Relaxed structures: Cd2Hg2SeTe3

In Cd2Hg2SeTe3, one Te atom in 12 (site 2 of 2) was replaced by S, Cl or Sb. All runs used one cell of 32 atoms, in which the atoms and the lattice relaxed.

Cd2Hg2SeTe3 (Amm2), relaxed in HSE06:
{"group": "Amm2", "cell": {"a": 4.574, "b": 9.146, "c": 12.917}, "sites": [["Cd", "2a", 0, 0, 0.0104], ["Cd", "2a", 0, 0, 0.4982], ["Hg", "4e", 0.5, 0.2422, 0.2464], ["Se", "2b", 0.5, 0, 0.1244], ["Te", "2b", 0.5, 0, 0.6244], ["Te", "4d", 0, 0.2476, 0.875]]}

Cd2Hg2SeTe3 (Amm2), relaxed in CAM-B3LYP:
{"group": "Amm2", "cell": {"a": 4.58, "b": 9.152, "c": 12.941}, "sites": [["Cd", "2a", 0, 0, 0.0098], ["Cd", "2a", 0, 0, 0.4984], ["Hg", "4e", 0.5, 0.2427, 0.2466], ["Se", "2b", 0.5, 0, 0.1241], ["Te", "2b", 0.5, 0, 0.6241], ["Te", "4d", 0, 0.2481, 0.8751]]}

S substituting for Te (site 2 of 2) in Cd2Hg2SeTe3 (Amm2), 1 in 12, relaxed in r2SCAN:
{"group": "Imm2", "cell": {"a": 9.101, "b": 18.207, "c": 12.788}, "sites": [["Cd", "4d", 0, 0.1252, 0.4912], ["Cd", "4d", 0, 0.1252, 0.0107], ["Cd", "4d", 0, 0.3756, 0.0101], ["Cd", "4d", 0, 0.3857, 0.5135], ["Hg", "4c", 0.2449, 0.5, 0.2462], ["Hg", "4c", 0.2462, 0.5, 0.7387], ["Hg", "8e", 0.2425, 0.2539, 0.247], ["S", "2b", 0, 0.5, 0.6276], ["Se", "2a", 0, 0, 0.1236], ["Se", "2b", 0, 0.5, 0.1242], ["Se", "4d", 0, 0.2511, 0.1237], ["Te", "2a", 0, 0, 0.6206], ["Te", "4d", 0, 0.25, 0.6221], ["Te", "8e", 0.2438, 0.3754, 0.8701], ["Te", "8e", 0.2472, 0.3769, 0.3809]]}

S substituting for Te (site 2 of 2) in Cd2Hg2SeTe3 (Amm2), 1 in 12, relaxed in PBEsol:
{"group": "Imm2", "cell": {"a": 9.012, "b": 18.023, "c": 12.686}, "sites": [["Cd", "4d", 0, 0.1251, 0.4914], ["Cd", "4d", 0, 0.1252, 0.0103], ["Cd", "4d", 0, 0.3754, 0.0101], ["Cd", "4d", 0, 0.3856, 0.5133], ["Hg", "4c", 0.2443, 0.5, 0.2462], ["Hg", "4c", 0.2457, 0.5, 0.7377], ["Hg", "8e", 0.2423, 0.2534, 0.247], ["S", "2b", 0, 0.5, 0.6277], ["Se", "2a", 0, 0, 0.1238], ["Se", "2b", 0, 0.5, 0.1244], ["Se", "4d", 0, 0.2509, 0.124], ["Te", "2a", 0, 0, 0.621], ["Te", "4d", 0, 0.25, 0.6222], ["Te", "8e", 0.2437, 0.3756, 0.8704], ["Te", "8e", 0.2472, 0.3768, 0.3808]]}

S substituting for Te (site 2 of 2) in Cd2Hg2SeTe3 (Amm2), 1 in 12, relaxed in HSE06:
{"group": "Imm2", "cell": {"a": 9.088, "b": 18.197, "c": 12.812}, "sites": [["Cd", "4d", 0, 0.125, 0.0101], ["Cd", "4d", 0, 0.1251, 0.4922], ["Cd", "4d", 0, 0.3755, 0.0097], ["Cd", "4d", 0, 0.3855, 0.5128], ["Hg", "4c", 0.2443, 0.5, 0.2466], ["Hg", "4c", 0.2457, 0.5, 0.739], ["Hg", "8e", 0.2424, 0.2533, 0.247], ["S", "2b", 0, 0.5, 0.6274], ["Se", "2a", 0, 0, 0.1242], ["Se", "2b", 0, 0.5, 0.1246], ["Se", "4d", 0, 0.251, 0.1241], ["Te", "2a", 0, 0, 0.6217], ["Te", "4d", 0, 0.2502, 0.6227], ["Te", "8e", 0.2443, 0.3755, 0.87], ["Te", "8e", 0.2473, 0.3767, 0.3799]]}

S substituting for Te (site 2 of 2) in Cd2Hg2SeTe3 (Amm2), 1 in 12, relaxed in CAM-B3LYP:
{"group": "Imm2", "cell": {"a": 9.095, "b": 18.215, "c": 12.841}, "sites": [["Cd", "4d", 0, 0.125, 0.0097], ["Cd", "4d", 0, 0.1252, 0.493], ["Cd", "4d", 0, 0.3755, 0.009], ["Cd", "4d", 0, 0.3851, 0.5122], ["Hg", "4c", 0.2446, 0.5, 0.2467], ["Hg", "4c", 0.2459, 0.5, 0.7399], ["Hg", "8e", 0.2428, 0.2532, 0.2472], ["S", "2b", 0, 0.5, 0.6267], ["Se", "2a", 0, 0, 0.1238], ["Se", "2b", 0, 0.5, 0.1241], ["Se", "4d", 0, 0.251, 0.1238], ["Te", "2a", 0, 0, 0.6216], ["Te", "4d", 0, 0.2504, 0.6228], ["Te", "8e", 0.2451, 0.3755, 0.8705], ["Te", "8e", 0.2473, 0.3767, 0.3798]]}

Cl substituting for Te (site 2 of 2) in Cd2Hg2SeTe3 (Amm2), 1 in 12, relaxed in r2SCAN:
{"group": "Imm2", "cell": {"a": 9.248, "b": 18.272, "c": 12.865}, "sites": [["Cd", "4d", 0, 0.1289, 0.494], ["Cd", "4d", 0, 0.1291, 0.01], ["Cd", "4d", 0, 0.3786, 0.0104], ["Cd", "4d", 0, 0.3791, 0.5019], ["Cl", "2b", 0, 0.5, 0.6141], ["Hg", "4c", 0.2023, 0, 0.2648], ["Hg", "4c", 0.2471, 0.5, 0.2415], ["Hg", "8e", 0.2379, 0.2563, 0.2432], ["Se", "2a", 0, 0, 0.1172], ["Se", "2b", 0, 0.5, 0.1259], ["Se", "4d", 0, 0.2531, 0.1218], ["Te", "2a", 0, 0, 0.6176], ["Te", "4d", 0, 0.252, 0.6263], ["Te", "8e", 0.2444, 0.3715, 0.873], ["Te", "8e", 0.2487, 0.122, 0.8797]]}

Cl substituting for Te (site 2 of 2) in Cd2Hg2SeTe3 (Amm2), 1 in 12, relaxed in PBEsol:
{"group": "Imm2", "cell": {"a": 9.145, "b": 18.092, "c": 12.751}, "sites": [["Cd", "4d", 0, 0.1284, 0.4934], ["Cd", "4d", 0, 0.1293, 0.0097], ["Cd", "4d", 0, 0.3785, 0.011], ["Cd", "4d", 0, 0.3793, 0.5021], ["Cl", "2b", 0, 0.5, 0.6154], ["Hg", "4c", 0.204, 0, 0.2631], ["Hg", "4c", 0.2471, 0.5, 0.2421], ["Hg", "8e", 0.2386, 0.2556, 0.2437], ["Se", "2a", 0, 0, 0.1165], ["Se", "2b", 0, 0.5, 0.1267], ["Se", "4d", 0, 0.253, 0.1225], ["Te", "2a", 0, 0, 0.6176], ["Te", "4d", 0, 0.2517, 0.6258], ["Te", "8e", 0.2436, 0.3716, 0.8731], ["Te", "8e", 0.2486, 0.1222, 0.8794]]}

Cl substituting for Te (site 2 of 2) in Cd2Hg2SeTe3 (Amm2), 1 in 12, relaxed in HSE06:
{"group": "Imm2", "cell": {"a": 9.256, "b": 18.26, "c": 12.913}, "sites": [["Cd", "4d", 0, 0.1287, 0.4964], ["Cd", "4d", 0, 0.1287, 0.0095], ["Cd", "4d", 0, 0.3784, 0.011], ["Cd", "4d", 0, 0.3784, 0.498], ["Cl", "2b", 0, 0.5, 0.6076], ["Hg", "4c", 0.2013, 0, 0.2671], ["Hg", "4c", 0.2465, 0.5, 0.2427], ["Hg", "8e", 0.2391, 0.2547, 0.2425], ["Se", "2a", 0, 0, 0.12], ["Se", "2b", 0, 0.5, 0.127], ["Se", "4d", 0, 0.2526, 0.1229], ["Te", "2a", 0, 0, 0.6196], ["Te", "4d", 0, 0.2531, 0.6259], ["Te", "8e", 0.2454, 0.3716, 0.8744], ["Te", "8e", 0.2476, 0.123, 0.8778]]}

Sb substituting for Te (site 2 of 2) in Cd2Hg2SeTe3 (Amm2), 1 in 12, relaxed in r2SCAN:
{"group": "Imm2", "cell": {"a": 9.147, "b": 18.174, "c": 12.97}, "sites": [["Cd", "4d", 0, 0.1216, 0.0134], ["Cd", "4d", 0, 0.1244, 0.4999], ["Cd", "4d", 0, 0.3733, 0.0122], ["Cd", "4d", 0, 0.3737, 0.493], ["Hg", "4c", 0.2362, 0.5, 0.7363], ["Hg", "4c", 0.2393, 0.5, 0.2483], ["Hg", "8e", 0.2424, 0.246, 0.2473], ["Sb", "2b", 0, 0.5, 0.6116], ["Se", "2a", 0, 0, 0.1304], ["Se", "2b", 0, 0.5, 0.1248], ["Se", "4d", 0, 0.2482, 0.1257], ["Te", "2a", 0, 0, 0.6277], ["Te", "4d", 0, 0.251, 0.6247], ["Te", "8e", 0.2447, 0.1268, 0.8743], ["Te", "8e", 0.2478, 0.3775, 0.8781]]}

Sb substituting for Te (site 2 of 2) in Cd2Hg2SeTe3 (Amm2), 1 in 12, relaxed in PBEsol:
{"group": "Imm2", "cell": {"a": 9.06, "b": 18.015, "c": 12.837}, "sites": [["Cd", "4d", 0, 0.122, 0.0128], ["Cd", "4d", 0, 0.1245, 0.4995], ["Cd", "4d", 0, 0.3735, 0.0118], ["Cd", "4d", 0, 0.3742, 0.4941], ["Hg", "4c", 0.2397, 0.5, 0.2478], ["Hg", "4c", 0.2402, 0.5, 0.7375], ["Hg", "8e", 0.2422, 0.2467, 0.2469], ["Sb", "2b", 0, 0.5, 0.6138], ["Se", "2a", 0, 0, 0.13], ["Se", "2b", 0, 0.5, 0.1249], ["Se", "4d", 0, 0.2485, 0.1256], ["Te", "2a", 0, 0, 0.6272], ["Te", "4d", 0, 0.2508, 0.6245], ["Te", "8e", 0.245, 0.1266, 0.8746], ["Te", "8e", 0.2476, 0.3773, 0.8776]]}

Sb substituting for Te (site 2 of 2) in Cd2Hg2SeTe3 (Amm2), 1 in 12, relaxed in HSE06:
{"group": "Imm2", "cell": {"a": 9.152, "b": 18.215, "c": 12.94}, "sites": [["Cd", "4d", 0, 0.1224, 0.0125], ["Cd", "4d", 0, 0.1244, 0.4991], ["Cd", "4d", 0, 0.3736, 0.0114], ["Cd", "4d", 0, 0.3742, 0.4953], ["Hg", "4c", 0.24, 0.5, 0.2476], ["Hg", "4c", 0.2408, 0.5, 0.7371], ["Hg", "8e", 0.2422, 0.2472, 0.2475], ["Sb", "2b", 0, 0.5, 0.6153], ["Se", "2a", 0, 0, 0.129], ["Se", "2b", 0, 0.5, 0.125], ["Se", "4d", 0, 0.2487, 0.126], ["Te", "2a", 0, 0, 0.6271], ["Te", "4d", 0, 0.2504, 0.6252], ["Te", "8e", 0.2459, 0.1261, 0.8744], ["Te", "8e", 0.2479, 0.3769, 0.8769]]}
